SnGe2SeTe2 (P3m1)

The starting structure is that of GeTe (R3m), with 1/3 of the Te replaced by Se and 1/3 of the Ge replaced by Sn in one ordered arrangement.

Method
We optimised the atoms and lattice with plane-wave PBE in VASP, keeping the symmetry. We then ran the hybrid HSE06@PBE (GPAW) and GLLB-SC (GPAW) on the result. For comparison we relaxed it with the machine-learned potential PET-OMAD-S.

Computing times, on virtual CPUs of a shared server
Method | k-points | One run
PBE (VASP) | 7×7×2 | not given
GLLB-SC (GPAW) | 7×7×2 | 40 s on 2 CPUs
HSE06@PBE (GPAW) | 4×4×1 | 25 s on 2 CPUs
PET-OMAD-S | n/a | under 1 s on 1 CPU
One run is the wall time to compute the 6-atom cell from scratch, at fixed geometry with those k-points, plus any analysis of its bands, orbitals and charges, which differs between methods.

Spin-orbit coupling is left out of the properties listed below, though the crystal holds Te. In PBE, the valence edge lies off the points of symmetry and was only roughly located, which at times puts the hole mass 10% or more off.

Structure
The crystal is trigonal (P3m1). Its primitive cell in extended XYZ format, in Å:
6
Lattice="2.1194 -3.6709 0 -4.2388 0 0 0 0 -10.9354" pbc="T T T"
Ge 0 0 -10.934
Ge 0 -2.447 -7.318
Se 0 -2.447 -1.979
Sn -2.119 -1.224 -3.452
Te 0 0 -5.836
Te -2.119 -1.224 -9.445

Sn has 3 Se at 2.86 and 3 Te at 3.42 Å.

Stability
The polar vibrations of monochalcogenides of Ge, Sn or Pb are sensitive to the pseudopotential, the basis and, with a narrow gap or none, the k-mesh. Under one functional, two programs can differ on them by tens of cm⁻¹, and even on whether the cell is stable, so a difference between methods needn't come from the functional. At 0 K, PBE finds no imaginary vibration at the zone centre.

Properties
Property | Method and value
Band gap (eV) | PBE gives 0.50, HSE06@PBE gives 0.79, GLLB-SC gives 0.93
Formation energy (eV/atom) | PBE gives −0.199, PET-OMAD-S gives −0.208
Volume per atom (Å³) | PBE gives 28.36, PET-OMAD-S gives 26.27
Bulk modulus (GPa) | PBE gives 32, PET-OMAD-S gives 40
Harmonic-mean electron mass (m_e) | PBE gives 0.289, GLLB-SC gives 0.269
Harmonic-mean hole mass (m_e) | PBE gives 0.20
Shear modulus (GPa) | PBE gives 21, PET-OMAD-S gives 25

In PBE the valence edge is mainly Te p and Se p; the conduction edge is mainly Ge p and Sn p.